Relaxed structures: Pb3SnSe4

One point defect at a time was put into Pb3SnSe4: Se vacancy (next to 5 Pb and 1 Sn); H interstitial; Li interstitial. The perfect cell has 32 atoms. Its lattice was held, and the atoms relaxed.

Pb3SnSe4 (I4/mmm), relaxed in HSE06:
{"group": "I4/mmm", "cell": {"a": 6.15, "c": 12.243}, "sites": [["Pb", "2b", 0, 0, 0.5], ["Pb", "4d", 0, 0.5, 0.25], ["Se", "4c", 0, 0.5, 0], ["Se", "4e", 0, 0, 0.2465], ["Sn", "2a", 0, 0, 0]]}

Pb3SnSe4 (I4/mmm), relaxed in PBE0+SOC:
{"group": "I4/mmm", "cell": {"a": 6.125, "c": 12.174}, "sites": [["Pb", "2b", 0, 0, 0.5], ["Pb", "4d", 0, 0.5, 0.25], ["Se", "4c", 0, 0.5, 0], ["Se", "4e", 0, 0, 0.2454], ["Sn", "2a", 0, 0, 0]]}

A neutral Se vacancy (next to 5 Pb and 1 Sn) in Pb3SnSe4 (I4/mmm), 32-atom cell, relaxed in r2SCAN:
{"group": "I4mm", "cell": {"a": 8.684, "c": 24.578}, "sites": [["Pb", "2a", 0, 0, 0.2683], ["Pb", "2a", 0, 0, 0.7538], ["Pb", "4b", 0, 0.5, 0.0013], ["Pb", "8c", 0.2458, 0.2458, 0.3737], ["Pb", "8c", 0.2482, 0.2482, 0.1245], ["Se", "2a", 0, 0, 0.1194], ["Se", "2a", 0, 0, 0.6146], ["Se", "2a", 0, 0, 0.8728], ["Se", "4b", 0, 0.5, 0.1243], ["Se", "4b", 0, 0.5, 0.3704], ["Se", "8c", 0.2485, 0.2485, 0.2503], ["Se", "8c", 0.2498, 0.2498, 0.9997], ["Sn", "2a", 0, 0, 0.0048], ["Sn", "2a", 0, 0, 0.5018], ["Sn", "4b", 0, 0.5, 0.2516]]}

A neutral Se vacancy (next to 5 Pb and 1 Sn) in Pb3SnSe4 (I4/mmm), 32-atom cell, relaxed in PBEsol:
{"group": "I4mm", "cell": {"a": 8.578, "c": 24.286}, "sites": [["Pb", "2a", 0, 0, 0.2661], ["Pb", "2a", 0, 0, 0.7527], ["Pb", "4b", 0, 0.5, 0.4999], ["Pb", "8c", 0.2452, 0.2452, 0.3741], ["Pb", "8c", 0.2484, 0.2484, 0.1246], ["Se", "2a", 0, 0, 0.122], ["Se", "2a", 0, 0, 0.6167], ["Se", "2a", 0, 0, 0.8746], ["Se", "4b", 0, 0.5, 0.126], ["Se", "4b", 0, 0.5, 0.3718], ["Se", "8c", 0.2486, 0.2486, 0.2498], ["Se", "8c", 0.2499, 0.2499, 0.9993], ["Sn", "2a", 0, 0, 0.0038], ["Sn", "2a", 0, 0, 0.5009], ["Sn", "4b", 0, 0.5, 0.2498]]}

A neutral Se vacancy (next to 5 Pb and 1 Sn) in Pb3SnSe4 (I4/mmm), 32-atom cell, relaxed in r2SCAN+rVV10:
{"group": "I4mm", "cell": {"a": 8.632, "c": 24.431}, "sites": [["Pb", "2a", 0, 0, 0.2678], ["Pb", "2a", 0, 0, 0.7532], ["Pb", "4b", 0, 0.5, 0.0002], ["Pb", "8c", 0.2449, 0.2449, 0.374], ["Pb", "8c", 0.2483, 0.2483, 0.1247], ["Se", "2a", 0, 0, 0.1204], ["Se", "2a", 0, 0, 0.6148], ["Se", "2a", 0, 0, 0.8733], ["Se", "4b", 0, 0.5, 0.1256], ["Se", "4b", 0, 0.5, 0.3716], ["Se", "8c", 0.2485, 0.2485, 0.25], ["Se", "8c", 0.2497, 0.2497, 0.9996], ["Sn", "2a", 0, 0, 0.0043], ["Sn", "2a", 0, 0, 0.5009], ["Sn", "4b", 0, 0.5, 0.2503]]}

A neutral Se vacancy (next to 5 Pb and 1 Sn) in Pb3SnSe4 (I4/mmm), 32-atom cell, relaxed in HSE06:
{"group": "I4mm", "cell": {"a": 8.698, "c": 24.487}, "sites": [["Pb", "2a", 0, 0, 0.2647], ["Pb", "2a", 0, 0, 0.753], ["Pb", "4b", 0, 0.5, 0.4994], ["Pb", "8c", 0.2467, 0.2467, 0.3734], ["Pb", "8c", 0.2483, 0.2483, 0.1241], ["Se", "2a", 0, 0, 0.1209], ["Se", "2a", 0, 0, 0.6156], ["Se", "2a", 0, 0, 0.873], ["Se", "4b", 0, 0.5, 0.1268], ["Se", "4b", 0, 0.5, 0.3732], ["Se", "8c", 0.249, 0.249, 0.2504], ["Se", "8c", 0.2498, 0.2498, 0.9999], ["Sn", "2a", 0, 0, 0.0048], ["Sn", "2a", 0, 0, 0.5024], ["Sn", "4b", 0, 0.5, 0.2492]]}

A neutral Se vacancy (next to 5 Pb and 1 Sn) in Pb3SnSe4 (I4/mmm), 32-atom cell, relaxed in PBE0+SOC:
{"group": "I4mm", "cell": {"a": 8.662, "c": 24.348}, "sites": [["Pb", "2a", 0, 0, 0.2663], ["Pb", "2a", 0, 0, 0.7505], ["Pb", "4b", 0, 0.5, 0.4996], ["Pb", "8c", 0.2477, 0.2477, 0.3739], ["Pb", "8c", 0.2485, 0.2485, 0.1246], ["Se", "2a", 0, 0, 0.1223], ["Se", "2a", 0, 0, 0.6132], ["Se", "2a", 0, 0, 0.8723], ["Se", "4b", 0, 0.5, 0.1271], ["Se", "4b", 0, 0.5, 0.3729], ["Se", "8c", 0.2492, 0.2492, 0.9999], ["Se", "8c", 0.2493, 0.2493, 0.2503], ["Sn", "2a", 0, 0, 0.0054], ["Sn", "2a", 0, 0, 0.5004], ["Sn", "4b", 0, 0.5, 0.2492]]}

A neutral H interstitial in Pb3SnSe4 (I4/mmm), 32-atom cell, relaxed in r2SCAN (doubtful: the cells may differ in a second way, such as a distortion that only some of them made, so their differences needn't come from the stated change):
33
Lattice="6.1402 6.1402 0 -6.1402 6.1402 0 0 6.1402 12.2892" pbc="T T T"
Pb -3 3.061 0
Se 0.058 3.261 0
Sn 0.328 6.014 0
Se -3.352 6.179 0
H -1.546 6.237 0
Se 3.202 6.167 0
Pb -3.018 9.172 0
Se 0.037 9.342 0
Sn -0.046 12.131 0
Se 0.058 6.141 3.004
Pb 0.066 3.045 3.076
Pb -3.018 6.113 3.097
Pb 3.14 6.116 3.121
Se -3.022 9.218 3.105
Pb 0.066 9.176 3.074
Se 3.118 9.22 3.101
Se 0.044 12.28 3.054
Pb 0.074 6.097 6.142
Se -3.023 6.282 6.136
Sn -2.928 9.12 6.142
Sn 3.212 9.12 6.147
Se -0.117 9.216 6.145
Se 6.023 9.216 6.144
Pb 0.074 12.237 6.147
Se 3.118 6.282 6.154
Se 0.044 6.14 9.236
Se -3.022 9.22 9.189
Pb 0.066 9.185 9.213
Se 3.118 9.218 9.185
Pb -3.018 12.253 9.192
Pb 3.14 12.256 9.168
Pb 0.066 15.316 9.216
Se 0.058 12.282 9.286

A neutral H interstitial in Pb3SnSe4 (I4/mmm), 32-atom cell, relaxed in PBEsol:
33
Lattice="6.0654 6.0654 0 -6.0654 6.0654 0 0 6.0654 12.143" pbc="T T T"
Pb -2.978 3.044 0
Se 0.062 3.128 0
Sn 0.339 5.982 0
Se -3.307 6.092 0
H -1.564 6.13 0
Se 3.159 6.086 0
Pb -2.982 9.087 0
Se 0.053 9.143 0
Sn -0.06 12.038 0
Pb 0.056 3.021 3.041
Se 0.057 6.063 2.963
Pb 0.055 9.081 3.04
Se 0.045 12.127 3.003
Pb -2.987 6.061 3.065
Pb 3.094 6.062 3.087
Se -2.984 9.104 3.079
Se 3.082 9.104 3.077
Se -0.002 3.033 6.071
Pb 0.06 6.049 6.066
Se -2.988 6.093 6.064
Sn -2.947 9.081 6.071
Se -0.002 9.099 6.072
Sn 3.118 9.081 6.072
Pb 0.06 12.114 6.078
Se -2.988 12.158 6.079
Se 0.045 6.062 9.14
Se -2.984 9.104 9.066
Pb 0.056 9.087 9.102
Se 3.082 9.104 9.064
Pb -2.987 12.126 9.078
Pb 3.094 12.127 9.056
Pb 0.055 15.146 9.103
Se 0.057 12.128 9.18

A neutral H interstitial in Pb3SnSe4 (I4/mmm), 32-atom cell, relaxed in r2SCAN+rVV10 (doubtful: the cells may differ in a second way, such as a distortion that only some of them made, so their differences needn't come from the stated change):
33
Lattice="6.1036 6.1036 0 -6.1036 6.1036 0 0 6.1036 12.2155" pbc="T T T"
Pb -2.984 3.056 0
Se 0.058 3.213 0
Sn 0.327 5.993 0
Se -3.353 6.14 0
Se 3.174 6.131 0
H -1.535 6.201 0
Pb -2.997 9.122 0
Se 0.042 9.257 0
Sn -0.054 12.075 0
Se 0.057 6.1 2.981
Se 0.044 12.202 3.031
Pb 0.065 3.029 3.057
Pb -2.998 6.084 3.073
Pb 3.12 6.087 3.103
Pb 0.064 9.126 3.056
Se -3.002 9.161 3.088
Se 3.101 9.161 3.086
Pb 0.074 6.071 6.104
Se -3.003 6.21 6.097
Se 3.101 6.21 6.118
Sn -2.925 9.089 6.106
Sn 3.178 9.089 6.11
Se -0.091 9.158 6.109
Se 6.013 9.158 6.107
Pb 0.074 12.174 6.112
Se -3.002 9.161 9.13
Se 3.101 9.161 9.127
Pb -2.998 12.188 9.142
Pb 3.12 12.191 9.112
Se 0.044 6.098 9.185
Pb 0.065 9.133 9.158
Se 0.057 12.204 9.234
Pb 0.064 15.23 9.159

A neutral H interstitial in Pb3SnSe4 (I4/mmm), 32-atom cell, relaxed in HSE06 (doubtful: the cells may differ in a second way, such as a distortion that only some of them made, so their differences needn't come from the stated change):
33
Lattice="6.1503 6.1503 0 -6.1503 6.1503 0 0 6.1503 12.2434" pbc="T T T"
Pb -3.018 3.067 0
Se 0.073 3.249 0
Sn 0.344 6.015 0
Se -3.299 6.192 0
H -1.62 6.232 0
Se 3.202 6.173 0
Pb -3.028 9.214 0
Se 0.049 9.352 0
Sn -0.055 12.151 0
Se 0.068 6.148 2.999
Se 0.054 12.298 3.037
Pb 0.061 3.055 3.066
Pb -3.037 6.129 3.102
Pb 3.137 6.131 3.109
Se -3.024 9.235 3.091
Pb 0.06 9.195 3.064
Se 3.126 9.235 3.086
Pb 0.061 6.108 6.117
Se -3.026 6.282 6.117
Se 3.124 6.282 6.127
Sn -2.929 9.14 6.12
Sn 3.222 9.14 6.124
Se -0.1 9.227 6.122
Se 6.05 9.227 6.121
Pb 0.061 12.259 6.126
Pb -3.037 12.279 9.141
Pb 3.137 12.282 9.134
Se 0.054 6.147 9.207
Se -3.024 9.235 9.157
Pb 0.061 9.205 9.177
Se 3.126 9.235 9.153
Se 0.068 12.299 9.244
Pb 0.06 15.345 9.179

A neutral Li interstitial in Pb3SnSe4 (I4/mmm), 32-atom cell, relaxed in r2SCAN (doubtful: the cells may differ in a second way, such as a distortion that only some of them made, so their differences needn't come from the stated change):
33
Lattice="6.1402 6.1402 0 -6.1402 6.1402 0 0 6.1402 12.2892" pbc="T T T"
Se 0.022 3.188 0.016
Se -2.952 6.162 0.016
Pb -3.041 9.239 0.013
Sn -0.072 12.209 0.009
Pb -2.962 3.178 0.191
Sn -0.196 5.944 0.235
Se -0.023 6.118 3.009
Se -0.016 12.265 2.957
Pb 0.019 3.018 3.098
Pb 3.063 6.13 3.057
Pb -3.122 6.159 3.098
Se -3.041 9.24 3.099
Pb -0.01 9.203 3.057
Se 3.1 9.24 3.146
Se -3.061 6.291 6.103
Se 3.075 6.273 6.137
Se -5.99 9.22 6.103
Se 0.133 9.215 6.137
Pb 0.001 6.141 6.158
Sn -3.144 9.136 6.182
Sn 2.961 9.102 6.155
Pb -0.02 12.26 6.162
Pb 3.194 12.136 9.044
Pb -0.145 15.475 9.044
Se 0.044 6.185 9.171
Se -3.149 9.132 9.24
Se 3.008 9.148 9.182
Pb -0.071 9.251 9.212
Pb -3.029 12.21 9.212
Se 0.04 12.32 9.164
Li 1.408 13.688 10.894
Se 3.215 12.307 12.248
Se 0.027 15.496 12.248

A neutral Li interstitial in Pb3SnSe4 (I4/mmm), 32-atom cell, relaxed in PBEsol:
33
Lattice="6.0654 6.0654 0 -6.0654 6.0654 0 0 6.0654 12.143" pbc="T T T"
Se 0.049 3.063 0.007
Se -3.003 6.115 0.007
Pb -2.983 9.148 0.004
Pb -2.905 3.161 0.177
Sn -0.172 5.893 0.179
Se -0.02 6.045 2.997
Pb 3.025 6.069 3.027
Pb 0.003 9.091 3.027
Se -0.017 12.114 2.956
Pb 0.025 2.994 3.05
Pb -3.071 6.09 3.05
Se -3.011 9.12 3.081
Se 3.054 9.119 3.126
Se 0.023 3.042 6.029
Se -3.024 6.088 6.029
Pb 0.013 6.079 6.072
Se 3.04 6.083 6.068
Sn -3.05 9.08 6.081
Se 0.017 9.105 6.068
Sn 2.989 9.054 6.072
Pb -0.003 12.128 6.072
Pb 3.159 11.992 8.945
Pb -0.139 15.29 8.945
Se 0.051 6.116 9.121
Se -3.1 9.031 9.12
Se 2.969 9.034 9.071
Pb -0.062 9.142 9.094
Pb -2.989 12.068 9.094
Se 0.039 12.17 9.118
Li 1.457 13.588 10.71
Sn 6.025 12.091 12.136
Se 3.099 12.173 12.117
Se 0.042 15.23 12.117

A neutral Li interstitial in Pb3SnSe4 (I4/mmm), 32-atom cell, relaxed in r2SCAN+rVV10 (doubtful: the cells may differ in a second way, such as a distortion that only some of them made, so their differences needn't come from the stated change):
33
Lattice="6.1036 6.1036 0 -6.1036 6.1036 0 0 6.1036 12.2155" pbc="T T T"
Se 0.03 3.149 0.013
Se -2.955 6.134 0.013
Pb -3.018 9.189 0.009
Pb -2.942 3.162 0.185
Sn -0.189 5.915 0.216
Se -0.023 6.08 2.999
Pb 3.044 6.1 3.04
Pb -0.004 9.148 3.04
Se -0.017 12.19 2.951
Pb 0.022 3.002 3.078
Pb -3.102 6.126 3.078
Se -3.024 9.184 3.09
Se 3.08 9.184 3.137
Pb 0.003 6.107 6.113
Se -3.044 6.22 6.066
Se 3.055 6.206 6.101
Sn -3.105 9.102 6.137
Sn 2.965 9.068 6.115
Se -5.987 9.163 6.066
Se 0.102 9.159 6.101
Pb -0.016 12.192 6.112
Pb 3.172 12.062 8.992
Pb -0.145 15.379 8.992
Se 0.047 6.15 9.137
Se 2.984 9.087 9.13
Se 0.04 12.247 9.127
Se -3.132 9.075 9.187
Pb -0.072 9.196 9.152
Pb -3.011 12.135 9.152
Li 1.414 13.621 10.82
Se 3.182 12.24 12.178
Sn 6.047 12.15 12.21
Se 0.032 15.389 12.178

A neutral Li interstitial in Pb3SnSe4 (I4/mmm), 32-atom cell, relaxed in HSE06 (doubtful: the cells may differ in a second way, such as a distortion that only some of them made, so their differences needn't come from the stated change):
33
Lattice="6.1503 6.1503 0 -6.1503 6.1503 0 0 6.1503 12.2434" pbc="T T T"
Se 0.02 3.198 0.013
Se -2.952 6.17 0.013
Pb -3.039 9.262 0.016
Sn -0.075 12.226 0.005
Pb -2.959 3.192 0.185
Sn -0.196 5.954 0.221
Se -0.019 6.131 2.998
Pb 3.067 6.136 3.047
Pb -0.015 9.218 3.047
Se -0.012 12.289 2.952
Pb 0.014 3.024 3.087
Pb -3.126 6.164 3.087
Se -3.052 9.248 3.083
Se 3.099 9.249 3.126
Pb 0.007 6.157 6.133
Se -3.065 6.296 6.082
Se 3.081 6.281 6.113
Sn 2.966 9.116 6.134
Se -6.004 9.236 6.082
Se 0.13 9.231 6.113
Pb -0.014 12.287 6.143
Sn -3.153 9.148 6.166
Pb 3.198 12.155 9.017
Pb -0.145 15.499 9.017
Se 0.038 6.189 9.141
Se 3.015 9.165 9.145
Se 0.038 12.339 9.142
Se -3.155 9.145 9.203
Pb -0.068 9.264 9.175
Pb -3.036 12.232 9.175
Li 1.419 13.72 10.852
Se 3.219 12.327 12.201
Se 0.027 15.519 12.201
